Relaxed structures: KYIn2Br6

In KYIn2Br6, every Y atom was replaced by Sc, La or Lu. Each began in the structure of KYIn2Br6, and the atoms and the lattice relaxed within its symmetry.

KYIn2Br6 (R3), relaxed in r2SCAN+rVV10:
{"group": "R3", "cell": {"a": 8.164, "c": 18.604}, "sites": [["Br", "9b", 0.0129, 0.7399, 0.5993], ["Br", "9b", 0.0781, 0.3498, 0.0932], ["In", "3a", 0, 0, 0.2117], ["In", "3a", 0, 0, 0.7271], ["K", "3a", 0, 0, 0.9887], ["Y", "3a", 0, 0, 0.5036]]}

KYIn2Br6 (R3), relaxed in HSE06:
{"group": "R3", "cell": {"a": 8.131, "c": 20.668}, "sites": [["Br", "9b", 0.0249, 0.7433, 0.5931], ["Br", "9b", 0.0758, 0.3515, 0.1024], ["In", "3a", 0, 0, 0.2058], ["In", "3a", 0, 0, 0.7099], ["K", "3a", 0, 0, 0.9994], ["Y", "3a", 0, 0, 0.5071]]}

KYIn2Br6 (R3), relaxed in HISS+SOC:
{"group": "R3", "cell": {"a": 8.105, "c": 20.471}, "sites": [["Br", "9b", 0.024, 0.7432, 0.5936], ["Br", "9b", 0.0756, 0.3503, 0.1018], ["In", "3a", 0, 0, 0.2057], ["In", "3a", 0, 0, 0.711], ["K", "3a", 0, 0, 0.9988], ["Y", "3a", 0, 0, 0.5069]]}

KScIn2Br6 (R3), relaxed in HSE06:
{"group": "R3", "cell": {"a": 8.007, "c": 20.161}, "sites": [["Br", "9b", 0.0355, 0.7551, 0.5897], ["Br", "9b", 0.0901, 0.3649, 0.1033], ["In", "3a", 0, 0, 0.2085], ["In", "3a", 0, 0, 0.7117], ["K", "3a", 0, 0, 0.0013], ["Sc", "3a", 0, 0, 0.5079]]}

KScIn2Br6 (R3), relaxed in HISS+SOC:
{"group": "R3", "cell": {"a": 7.982, "c": 19.934}, "sites": [["Br", "9b", 0.0349, 0.7551, 0.5902], ["Br", "9b", 0.0901, 0.3644, 0.1025], ["In", "3a", 0, 0, 0.2087], ["In", "3a", 0, 0, 0.7134], ["K", "3a", 0, 0, 0.0008], ["Sc", "3a", 0, 0, 0.5077]]}

KLaIn2Br6 (R3), relaxed in r2SCAN:
{"group": "R3", "cell": {"a": 8.268, "c": 20.305}, "sites": [["Br", "9b", 0.0025, 0.3972, 0.7657], ["Br", "9b", 0.0102, 0.7326, 0.5991], ["In", "3a", 0, 0, 0.205], ["In", "3a", 0, 0, 0.7126], ["K", "3a", 0, 0, 0.9932], ["La", "3a", 0, 0, 0.5036]]}

KLaIn2Br6 (R3), relaxed in PBEsol:
{"group": "R3", "cell": {"a": 8.09, "c": 20.42}, "sites": [["Br", "9b", 0.0003, 0.7242, 0.5985], ["Br", "9b", 0.0018, 0.3858, 0.7675], ["In", "3a", 0, 0, 0.2016], ["In", "3a", 0, 0, 0.7098], ["K", "3a", 0, 0, 0.9947], ["La", "3a", 0, 0, 0.5047]]}

KLaIn2Br6 (R3), relaxed in r2SCAN+rVV10:
{"group": "R3", "cell": {"a": 8.29, "c": 18.938}, "sites": [["Br", "9b", 0.0027, 0.7319, 0.603], ["Br", "9b", 0.0061, 0.4001, 0.7612], ["In", "3a", 0, 0, 0.2088], ["In", "3a", 0, 0, 0.7238], ["K", "3a", 0, 0, 0.9829], ["La", "3a", 0, 0, 0.5004]]}

KLaIn2Br6 (R3), relaxed in HSE06:
{"group": "R3", "cell": {"a": 8.255, "c": 21.137}, "sites": [["Br", "9b", 0.0011, 0.3932, 0.2314], ["Br", "9b", 0.0673, 0.6814, 0.0702], ["In", "3a", 0, 0, 0.2928], ["In", "3a", 0, 0, 0.7963], ["K", "3a", 0, 0, 0.0027], ["La", "3a", 0, 0, 0.4949]]}

KLaIn2Br6 (R3), relaxed in HISS+SOC:
{"group": "R3", "cell": {"a": 8.232, "c": 20.925}, "sites": [["Br", "9b", 0.06, 0.3344, 0.5651], ["Br", "9b", 0.0672, 0.6802, 0.0696], ["In", "3a", 0, 0, 0.2919], ["In", "3a", 0, 0, 0.7962], ["K", "3a", 0, 0, 0.0037], ["La", "3a", 0, 0, 0.4955]]}

KLuIn2Br6 (R3), relaxed in PBEsol (doubtful: two programs disagree under PBEsol):
{"group": "R3", "cell": {"a": 7.935, "c": 19.901}, "sites": [["Br", "9b", 0.0157, 0.7373, 0.594], ["Br", "9b", 0.0735, 0.3558, 0.1014], ["In", "3a", 0, 0, 0.2031], ["In", "3a", 0, 0, 0.7127], ["K", "3a", 0, 0, 0.9989], ["Lu", "3a", 0, 0, 0.5078]]}

KLuIn2Br6 (R3), relaxed in r2SCAN+rVV10 (doubtful: it relaxed to a cell whose proportions differ from the given one's by over 8%):
{"group": "R3", "cell": {"a": 8.139, "c": 18.282}, "sites": [["Br", "9b", 0.0175, 0.7446, 0.5978], ["Br", "9b", 0.0836, 0.3577, 0.0922], ["In", "3a", 0, 0, 0.2154], ["In", "3a", 0, 0, 0.7298], ["K", "3a", 0, 0, 0.99], ["Lu", "3a", 0, 0, 0.5036]]}

KLuIn2Br6 (R3), relaxed in HSE06:
{"group": "R3", "cell": {"a": 8.1, "c": 20.531}, "sites": [["Br", "9b", 0.0222, 0.4141, 0.2307], ["Br", "9b", 0.0807, 0.6958, 0.0746], ["In", "3a", 0, 0, 0.2897], ["In", "3a", 0, 0, 0.7934], ["K", "3a", 0, 0, 0.9999], ["Lu", "3a", 0, 0, 0.4925]]}

KLuIn2Br6 (R3), relaxed in HISS+SOC:
{"group": "R3", "cell": {"a": 8.07, "c": 20.316}, "sites": [["Br", "9b", 0.0217, 0.4141, 0.2313], ["Br", "9b", 0.0806, 0.695, 0.0742], ["In", "3a", 0, 0, 0.2884], ["In", "3a", 0, 0, 0.7934], ["K", "3a", 0, 0, 0.0004], ["Lu", "3a", 0, 0, 0.4928]]}

KLaIn2Br6 (R3), held on the lattice of KYIn2Br6, relaxed in r2SCAN:
{"group": "R3", "cell": {"a": 8.14, "c": 19.876}, "sites": [["Br", "9b", 0.0037, 0.3963, 0.7631], ["Br", "9b", 0.0044, 0.7273, 0.6007], ["In", "3a", 0, 0, 0.2058], ["In", "3a", 0, 0, 0.7177], ["K", "3a", 0, 0, 0.9902], ["La", "3a", 0, 0, 0.5033]]}

KLaIn2Br6 (R3), held on the lattice of KYIn2Br6, relaxed in PBEsol:
{"group": "R3", "cell": {"a": 7.975, "c": 20.021}, "sites": [["Br", "9b", 0.0059, 0.7252, 0.3993], ["Br", "9b", 0.0551, 0.3359, 0.5685], ["In", "3a", 0, 0, 0.2857], ["In", "3a", 0, 0, 0.7986], ["K", "3a", 0, 0, 0.0086], ["La", "3a", 0, 0, 0.495]]}

KLaIn2Br6 (R3), held on the lattice of KYIn2Br6, relaxed in r2SCAN+rVV10:
{"group": "R3", "cell": {"a": 8.164, "c": 18.594}, "sites": [["Br", "9b", 0.01, 0.4027, 0.7593], ["Br", "9b", 0.0651, 0.669, 0.2718], ["In", "3a", 0, 0, 0.2097], ["In", "3a", 0, 0, 0.7286], ["K", "3a", 0, 0, 0.9774], ["La", "3a", 0, 0, 0.4996]]}

KLaIn2Br6 (R3), held on the lattice of KYIn2Br6, relaxed in HSE06:
{"group": "R3", "cell": {"a": 8.132, "c": 20.691}, "sites": [["Br", "9b", 0.0566, 0.3336, 0.5669], ["Br", "9b", 0.0624, 0.6782, 0.0693], ["In", "3a", 0, 0, 0.2884], ["In", "3a", 0, 0, 0.7951], ["K", "3a", 0, 0, 0.0041], ["La", "3a", 0, 0, 0.4953]]}

KLaIn2Br6 (R3), held on the lattice of KYIn2Br6, relaxed in HISS+SOC:
{"group": "R3", "cell": {"a": 8.104, "c": 20.488}, "sites": [["Br", "9b", 0.0589, 0.3359, 0.5674], ["Br", "9b", 0.0624, 0.6767, 0.0685], ["In", "3a", 0, 0, 0.2875], ["In", "3a", 0, 0, 0.7951], ["K", "3a", 0, 0, 0.0053], ["La", "3a", 0, 0, 0.4959]]}
